Monoclinic InGaS3 from first principles

This crystal was built from InGaO3 (C2/m; itself made from Ga2O3 by substitution) by replacing O by S.

How was it computed?
The geometry is from PBE (VASP, 520 eV cutoff) under symmetry constraints. Single-point runs followed with the hybrid HSE06@PBE (GPAW). Values from the machine-learned potential MACE-MPA-0 follow a separate relaxation.

Computing times, on virtual CPUs of a shared server
Method | k-points | One run
PBE (VASP) | 7×4×7 | not given
HSE06@PBE (GPAW) | 4×2×4 | 11 min on 4 CPUs
MACE-MPA-0 | n/a | under 1 s on 1 CPU
One run is the wall time to compute the 10-atom cell from scratch, at fixed geometry with those k-points, plus any analysis of its bands, orbitals and charges, which differs between methods.

The formation energy's elemental references include the S8 molecule.

Where are the atoms?
{"space_group": "C2/m (No. 12)", "abc_angstrom": [16.812, 3.799, 7.221], "angles": [90, 101.73, 90], "sites": [["S", "4i", 0.4891, 0, 0.2485], ["S", "4i", 0.1718, 0, 0.5727], ["S", "4i", 0.1749, 0, 0.0911], ["Ga", "4i", 0.0894, 0, 0.7992], ["In", "4i", 0.6493, 0, 0.3133]]}

In has 6 S at 2.58 to 2.95 Å; Ga has 4 S at 2.30 to 2.35 Å.

What does the calculation predict?
Property | Method and value
Band gap (eV) | PBE gives 0.60, HSE06@PBE gives 1.55
Formation energy (eV/atom) | PBE gives −0.574, MACE-MPA-0 gives −0.595
Volume per atom (Å³) | PBE gives 22.58, MACE-MPA-0 gives 22.47
Bulk modulus (GPa) | MACE-MPA-0 gives 57
Harmonic-mean electron mass (m_e) | PBE gives 0.119

In PBE the gap is indirect; the valence edge is mainly S p; the conduction edge is mainly In s and S s.

What has been measured?
A sample of this composition has been made, with a cell that fits P65 (Toksumakov et al., 2022).

What is known of its stability?
At 0 K, MACE-MPA-0 finds it unstable, with imaginary vibration at the zone centre (down to 28i cm⁻¹).